Relaxed structures: Nb2O5

The crystal structure of Nb2O5 was changed from I4/mmm to Pmmn, P2/m or Pbam. The composition was held, and the atoms and the lattice relaxed within each structure's symmetry.

Nb2O5 (Pbam), relaxed in r2SCAN:
{"group": "Pbam", "cell": {"a": 5.489, "b": 12.367, "c": 3.546}, "sites": [["Nb", "4h", 0.1381, 0.8579, 0.5], ["O", "2b", 0, 0, 0.5], ["O", "4g", 0.2349, 0.3782, 0], ["O", "4h", 0.1347, 0.2218, 0.5]]}
